NaIrTe2 (P-3m1)

NaIrTe2 was derived from KIrSe2 (P-3m1) by replacing Se by Te, then replacing K by Na.

How was it computed?
The geometry is from r2SCAN (our DFT code, 500 eV cutoff) under symmetry constraints. Single-point runs followed with RPA@r2SCAN (VASP). Values from the hybrid HSE06 (our DFT code) and PBEsol (VASP) follow a separate relaxation.

Computing times, on virtual CPUs of a shared AMD EPYC server
Method | k-points | One run
r2SCAN (our DFT code) | 12×12×5 | 30 s on 1 CPU
r2SCAN (VASP) | 12×12×5 | not given
PBEsol (VASP) | 12×12×5 | not given
rSCAN (GPAW) | 12×12×5 | not given
HSE06 (our DFT code) | 11×11×5 | 43 s on 6 CPUs
HISS (our DFT code) | 11×11×5 | 46 s on 6 CPUs
RPA@r2SCAN (VASP) | n/a | not given
One run is the wall time to compute the 4-atom cell from scratch, at fixed geometry with those k-points, plus any analysis of its bands, orbitals and charges, which differs between methods. The RPA's time for a cell covers about twenty starts of its program, on the primitive cell and several k-meshes, which count as one run.

Spin-orbit coupling is left out of the properties listed below, though the crystal holds Ir and Te. The RPA's numerical error is about 5 meV per atom in a crystal with a clear gap and 15 in one without, or at times three times that, so it doesn't resolve smaller differences.

Where are the atoms?
The crystal is trigonal (P-3m1). Its primitive cell in POSCAR format:
NaIrTe2
1.0
4.084 0 0
-2.042 3.5368 0
0 0 6.9747
Na Te Ir
1 2 1
Direct
0 0 0
0.3333 0.6667 0.3132
0.6667 0.3333 0.6868
0 0 0.5

What does the calculation predict?
Property | r2SCAN | HSE06 | PBEsol | RPA@r2SCAN
Band gap (eV) | 0.85 | 1.18 | 0.45 | n/a
Formation energy (eV/atom) | −0.600 | −0.670 | −0.473 | −0.596
Volume per atom (Å³) | 25.19 | 25.11 | 24.84 | n/a
Bulk modulus (GPa) | n/a | 52 | 50 | n/a
Harmonic-mean electron mass (m_e) | 0.264 | 0.256 | 0.216 | n/a
Harmonic-mean hole mass (m_e) | 0.57 | 0.55 | 0.48 | n/a
Shear modulus (GPa) | n/a | 30 | 28 | n/a

In r2SCAN the gap is indirect; the valence edge is mainly Te p. The hybrid HISS in our DFT code disagrees on the band gap, giving 1.56 eV.

What is known of its stability?
At 0 K, r2SCAN finds no imaginary vibration at the zone centre.